Relaxed structures: InGa5PSb5

In InGa5PSb5, one Ga atom in 20 (site 1 of 5) was replaced by Si or Zn. All runs used one cell of 48 atoms, in which the atoms and the lattice relaxed.

Si substituting for Ga (site 1 of 5) in InGa5PSb5 (P3m1), 1 in 20, relaxed in r2SCAN:
{"group": "P3m1", "cell": {"a": 8.635, "c": 21.162}, "sites": [["Ga", "1a", 0, 0, 0.3431], ["Ga", "1b", "1/3", "2/3", 0.1743], ["Ga", "1b", "1/3", "2/3", 0.6513], ["Ga", "1c", "2/3", "1/3", 0.5117], ["Ga", "3d", 0.0001, 0.5, 0.343], ["Ga", "3d", 0.0044, 0.5022, 0.822], ["Ga", "3d", 0.1666, 0.3332, 0.5102], ["Ga", "3d", 0.3297, 0.1648, 0.6514], ["Ga", "3d", 0.333, 0.1665, 0.1758], ["In", "1c", "2/3", "1/3", 0.0015], ["In", "3d", 0.1671, 0.3342, 0.9993], ["P", "1c", "2/3", "1/3", 0.6242], ["P", "3d", 0.1664, 0.3327, 0.6221], ["Sb", "1a", 0, 0, 0.468], ["Sb", "1a", 0, 0, 0.9426], ["Sb", "1b", "1/3", "2/3", 0.3002], ["Sb", "1b", "1/3", "2/3", 0.7775], ["Sb", "1c", "2/3", "1/3", 0.134], ["Sb", "3d", 0.1659, 0.3317, 0.1325], ["Sb", "3d", 0.3322, 0.1661, 0.7788], ["Sb", "3d", 0.3331, 0.1666, 0.3009], ["Sb", "3d", 0.5002, 0.0005, 0.4683], ["Sb", "3d", 0.5009, 0.0018, 0.9462], ["Si", "1a", 0, 0, 0.8198]]}

Si substituting for Ga (site 1 of 5) in InGa5PSb5 (P3m1), 1 in 20, relaxed in PBEsol:
{"group": "P3m1", "cell": {"a": 8.601, "c": 21.074}, "sites": [["Ga", "1a", 0, 0, 0.3432], ["Ga", "1b", "1/3", "2/3", 0.1741], ["Ga", "1b", "1/3", "2/3", 0.651], ["Ga", "1c", "2/3", "1/3", 0.5119], ["Ga", "3d", 0.0001, 0.5, 0.343], ["Ga", "3d", 0.0043, 0.5022, 0.822], ["Ga", "3d", 0.1666, 0.3333, 0.5103], ["Ga", "3d", 0.3298, 0.1649, 0.651], ["Ga", "3d", 0.3329, 0.1664, 0.1757], ["In", "1c", "2/3", "1/3", 0.0019], ["In", "3d", 0.167, 0.3341, 0.9994], ["P", "1c", "2/3", "1/3", 0.6246], ["P", "3d", 0.1665, 0.333, 0.6223], ["Sb", "1a", 0, 0, 0.4682], ["Sb", "1a", 0, 0, 0.9425], ["Sb", "1b", "1/3", "2/3", 0.3001], ["Sb", "1b", "1/3", "2/3", 0.7773], ["Sb", "1c", "2/3", "1/3", 0.1342], ["Sb", "3d", 0.1658, 0.3316, 0.1324], ["Sb", "3d", 0.3323, 0.1662, 0.7785], ["Sb", "3d", 0.333, 0.1665, 0.3009], ["Sb", "3d", 0.5003, 0.0005, 0.4684], ["Sb", "3d", 0.501, 0.0021, 0.9463], ["Si", "1a", 0, 0, 0.8197]]}

Si substituting for Ga (site 1 of 5) in InGa5PSb5 (P3m1), 1 in 20, relaxed in HSE06:
{"group": "P3m1", "cell": {"a": 8.651, "c": 21.105}, "sites": [["Ga", "1a", 0, 0, 0.3436], ["Ga", "1b", "1/3", "2/3", 0.1744], ["Ga", "1b", "1/3", "2/3", 0.6494], ["Ga", "1c", "2/3", "1/3", 0.5126], ["Ga", "3d", 0, 0.5, 0.3435], ["Ga", "3d", 0.0041, 0.5021, 0.8216], ["Ga", "3d", 0.1667, 0.3334, 0.5112], ["Ga", "3d", 0.3308, 0.1654, 0.649], ["Ga", "3d", 0.333, 0.1665, 0.1757], ["In", "1c", "2/3", "1/3", 0.0011], ["In", "3d", 0.1672, 0.3344, 0.9989], ["P", "1c", "2/3", "1/3", 0.6255], ["P", "3d", 0.1667, 0.3334, 0.6234], ["Sb", "1a", 0, 0, 0.4688], ["Sb", "1a", 0, 0, 0.9432], ["Sb", "1b", "1/3", "2/3", 0.3005], ["Sb", "1b", "1/3", "2/3", 0.7771], ["Sb", "1c", "2/3", "1/3", 0.1338], ["Sb", "3d", 0.1659, 0.3318, 0.1323], ["Sb", "3d", 0.3315, 0.1657, 0.7782], ["Sb", "3d", 0.3331, 0.1665, 0.3011], ["Sb", "3d", 0.5002, 0.0004, 0.469], ["Sb", "3d", 0.5009, 0.0018, 0.9464], ["Si", "1a", 0, 0, 0.82]]}

Zn substituting for Ga (site 1 of 5) in InGa5PSb5 (P3m1), 1 in 20, spin-polarized, relaxed in r2SCAN:
{"group": "P3m1", "cell": {"a": 8.599, "c": 21.211}, "sites": [["Ga", "1a", 0, 0, 0.3438], ["Ga", "1b", "1/3", "2/3", 0.1767], ["Ga", "1b", "1/3", "2/3", 0.6525], ["Ga", "1c", "2/3", "1/3", 0.5108], ["Ga", "3d", 0, 0.5, 0.3438], ["Ga", "3d", 0.1667, 0.3334, 0.5115], ["Ga", "3d", 0.3337, 0.1668, 0.1762], ["Ga", "3d", 0.3355, 0.1678, 0.6532], ["Ga", "3d", 0.5022, 0.0043, 0.8179], ["In", "1c", "2/3", "1/3", 0.9997], ["In", "3d", 0.1651, 0.3303, 0.0011], ["P", "1c", "2/3", "1/3", 0.6217], ["P", "3d", 0.1667, 0.3334, 0.6227], ["Sb", "1a", 0, 0, 0.4683], ["Sb", "1a", 0, 0, 0.9423], ["Sb", "1b", "1/3", "2/3", 0.3012], ["Sb", "1b", "1/3", "2/3", 0.7784], ["Sb", "1c", "2/3", "1/3", 0.1326], ["Sb", "3d", 0.0002, 0.5001, 0.4682], ["Sb", "3d", 0.0016, 0.5008, 0.9434], ["Sb", "3d", 0.167, 0.3339, 0.1335], ["Sb", "3d", 0.3278, 0.1639, 0.7783], ["Sb", "3d", 0.3335, 0.1667, 0.301], ["Zn", "1a", 0, 0, 0.8196]]}

Zn substituting for Ga (site 1 of 5) in InGa5PSb5 (P3m1), 1 in 20, spin-polarized, relaxed in PBEsol:
{"group": "P3m1", "cell": {"a": 8.56, "c": 21.142}, "sites": [["Ga", "1a", 0, 0, 0.3439], ["Ga", "1b", "1/3", "2/3", 0.1766], ["Ga", "1b", "1/3", "2/3", 0.6523], ["Ga", "1c", "2/3", "1/3", 0.5111], ["Ga", "3d", 0, 0.5, 0.344], ["Ga", "3d", 0.1667, 0.3333, 0.5118], ["Ga", "3d", 0.3338, 0.1669, 0.1762], ["Ga", "3d", 0.3354, 0.1677, 0.653], ["Ga", "3d", 0.5023, 0.0045, 0.8178], ["In", "1c", "2/3", "1/3", 0.9996], ["In", "3d", 0.165, 0.3299, 0.0012], ["P", "1c", "2/3", "1/3", 0.6221], ["P", "3d", 0.1666, 0.3333, 0.6231], ["Sb", "1a", 0, 0, 0.4684], ["Sb", "1a", 0, 0, 0.9418], ["Sb", "1b", "1/3", "2/3", 0.3011], ["Sb", "1b", "1/3", "2/3", 0.7783], ["Sb", "1c", "2/3", "1/3", 0.1322], ["Sb", "3d", 0.0003, 0.5001, 0.4683], ["Sb", "3d", 0.002, 0.501, 0.9432], ["Sb", "3d", 0.1669, 0.3338, 0.1333], ["Sb", "3d", 0.3269, 0.1634, 0.7782], ["Sb", "3d", 0.3335, 0.1668, 0.3009], ["Zn", "1a", 0, 0, 0.8195]]}
